Computed properties of LaHfGe3 (P63/mmc)

The starting structure is a calculated one from the Alexandria database (agm002152236).

The geometry is from r2SCAN (our DFT code, 500 eV cutoff) under symmetry constraints. Values from PBEsol (our DFT code) and the machine-learned potential PET-MAD-S 1.6 follow a separate relaxation.

Computing times, on virtual CPUs of a shared AMD EPYC server
Method | k-points | One run
r2SCAN (our DFT code) | 6×6×5 | 49 s on 1 CPU
r2SCAN (VASP) | 6×6×5 | not given
PBEsol (our DFT code) | 6×6×5 | 38 s on 1 CPU
r2SCAN+SOC (our DFT code) | 6×6×5 | 1.7 min on 2 CPUs
HSE06 (our DFT code) | 6×6×5 | 2.3 min on 8 CPUs
PET-MAD-S 1.6 | n/a | under 1 s on 1 CPU
One run is the wall time to compute the 10-atom cell from scratch, at fixed geometry with those k-points, plus any analysis of its bands, orbitals and charges, which differs between methods.

The density of states is a broadened average over interpolated bands, and can be 20% or more from the value at the Fermi level itself.

data_LaHfGe3
_symmetry_space_group_name_H-M 'P63/mmc'
_symmetry_Int_Tables_number 194
_cell_length_a 6.41
_cell_length_b 6.41
_cell_length_c 6.15
_cell_angle_alpha 90
_cell_angle_beta 90
_cell_angle_gamma 120
loop_
_atom_site_label
_atom_site_fract_x
_atom_site_fract_y
_atom_site_fract_z
Ge1 0.4036 0.2018 0.25
La1 0.3333 0.6667 0.25
Hf1 0 0 0

At 0 K, PBEsol finds no imaginary vibration at the zone centre.

Property | r2SCAN | PBEsol | PET-MAD-S 1.6
Formation energy (eV/atom) | −0.762 | −0.746 | −0.725
Volume per atom (Å³) | 21.88 | 21.28 | 21.76
Bulk modulus (GPa) | n/a | 99 | 87
Density of states at E_F (states/eV per atom) | 0.22 | 0.23 | n/a
Shear modulus (GPa) | n/a | 63 | 52
Debye temperature from elasticity (K) | n/a | 327 | 300
Highest phonon at Γ (cm⁻¹) | n/a | 284 | 282

It has no band gap in r2SCAN, and the states at the Fermi level are mainly Ge p and Hf d. It has none in HSE06 either.